Relaxed structures: MoPt

In MoPt, every Pt atom was replaced by Cu or Ru. Each began in the structure of MoPt, and the atoms and the lattice relaxed within its symmetry.

MoPt (Pmma), relaxed in N12 (VASP):
{"group": "Pmma", "cell": {"a": 4.46, "b": 2.725, "c": 4.929}, "sites": [["Mo", "2e", 0.25, 0, 0.8371], ["Pt", "2f", 0.25, 0.5, 0.3364]]}

MoPt (Pmma), relaxed in HSE12s (our DFT code):
{"group": "Pmma", "cell": {"a": 4.433, "b": 2.704, "c": 4.94}, "sites": [["Mo", "2e", 0.25, 0, 0.8393], ["Pt", "2f", 0.25, 0.5, 0.3382]]}

MoCu (Pmma), unstable to distortion according to a learned potential, relaxed in N12 (VASP):
{"group": "Pmma", "cell": {"a": 4.39, "b": 2.574, "c": 4.81}, "sites": [["Cu", "2f", 0.25, 0.5, 0.3602], ["Mo", "2e", 0.25, 0, 0.8498]]}

MoCu (Pmma), unstable to distortion according to a learned potential, relaxed in HSE12s (our DFT code):
{"group": "Pmma", "cell": {"a": 4.341, "b": 2.631, "c": 4.788}, "sites": [["Cu", "2f", 0.25, 0.5, 0.3599], ["Mo", "2e", 0.25, 0, 0.8526]]}

MoRu (Pmma), relaxed in r2SCAN (our DFT code):
{"group": "Pmma", "cell": {"a": 4.378, "b": 2.815, "c": 4.725}, "sites": [["Mo", "2e", 0.25, 0, 0.816], ["Ru", "2f", 0.25, 0.5, 0.3151]]}

MoRu (Pmma), relaxed in N12 (VASP):
{"group": "Pmma", "cell": {"a": 4.37, "b": 2.797, "c": 4.729}, "sites": [["Mo", "2e", 0.25, 0, 0.8189], ["Ru", "2f", 0.25, 0.5, 0.3177]]}

MoRu (Pmma), relaxed in HSE06 (our DFT code):
{"group": "Pmma", "cell": {"a": 4.336, "b": 2.809, "c": 4.699}, "sites": [["Mo", "2e", 0.25, 0, 0.8129], ["Ru", "2f", 0.25, 0.5, 0.3123]]}

MoRu (Pmma), relaxed in HSE12s (our DFT code):
{"group": "Pmma", "cell": {"a": 4.303, "b": 2.823, "c": 4.676}, "sites": [["Mo", "2e", 0.25, 0, 0.8087], ["Ru", "2f", 0.25, 0.5, 0.3111]]}

MoCu (Pmma), held on the lattice of MoPt, relaxed in r2SCAN (our DFT code):
{"group": "Pmma", "cell": {"a": 4.475, "b": 2.73, "c": 4.952}, "sites": [["Cu", "2f", 0.25, 0.5, 0.36], ["Mo", "2e", 0.25, 0, 0.8523]]}

MoCu (Pmma), held on the lattice of MoPt, relaxed in PBEsol (our DFT code):
{"group": "Pmma", "cell": {"a": 4.454, "b": 2.719, "c": 4.913}, "sites": [["Cu", "2f", 0.25, 0.5, 0.3565], ["Mo", "2e", 0.25, 0, 0.8489]]}

MoCu (Pmma), held on the lattice of MoPt, relaxed in N12 (VASP):
{"group": "Pmma", "cell": {"a": 4.459, "b": 2.725, "c": 4.93}, "sites": [["Cu", "2f", 0.25, 0.5, 0.3609], ["Mo", "2e", 0.25, 0, 0.8554]]}

MoCu (Pmma), held on the lattice of MoPt, relaxed in HSE06 (our DFT code):
{"group": "Pmma", "cell": {"a": 4.444, "b": 2.712, "c": 4.944}, "sites": [["Cu", "2f", 0.25, 0.5, 0.3608], ["Mo", "2e", 0.25, 0, 0.8564]]}

MoCu (Pmma), held on the lattice of MoPt, relaxed in HSE12s (our DFT code):
{"group": "Pmma", "cell": {"a": 4.433, "b": 2.704, "c": 4.94}, "sites": [["Cu", "2f", 0.25, 0.5, 0.3612], ["Mo", "2e", 0.25, 0, 0.8581]]}
